Relaxed structures: AlP

In AlP, one P atom in 16 was replaced by S or As. All runs used one cell of 32 atoms, in which the atoms and the lattice relaxed.

S substituting for P in AlP (F-43m), 1 in 16, spin-polarized, relaxed in PBE (VASP):
{"group": "I-43m", "cell": {"a": 10.991}, "sites": [["Al", "8c", 0.1292, 0.1292, 0.8708], ["Al", "24g", 0.1247, 0.3743, 0.6257], ["P", "6b", 0, 0, 0.5], ["P", "24g", 0.0011, 0.2496, 0.2496], ["S", "2a", 0, 0, 0]]}

As substituting for P in AlP (F-43m), 1 in 16, relaxed in PBE (VASP):
{"group": "I-43m", "cell": {"a": 11.038}, "sites": [["Al", "8c", 0.1284, 0.1284, 0.8716], ["Al", "24g", 0.1245, 0.1245, 0.3751], ["As", "2a", 0, 0, 0], ["P", "6b", 0, 0, 0.5], ["P", "24g", 0.0001, 0.251, 0.251]]}
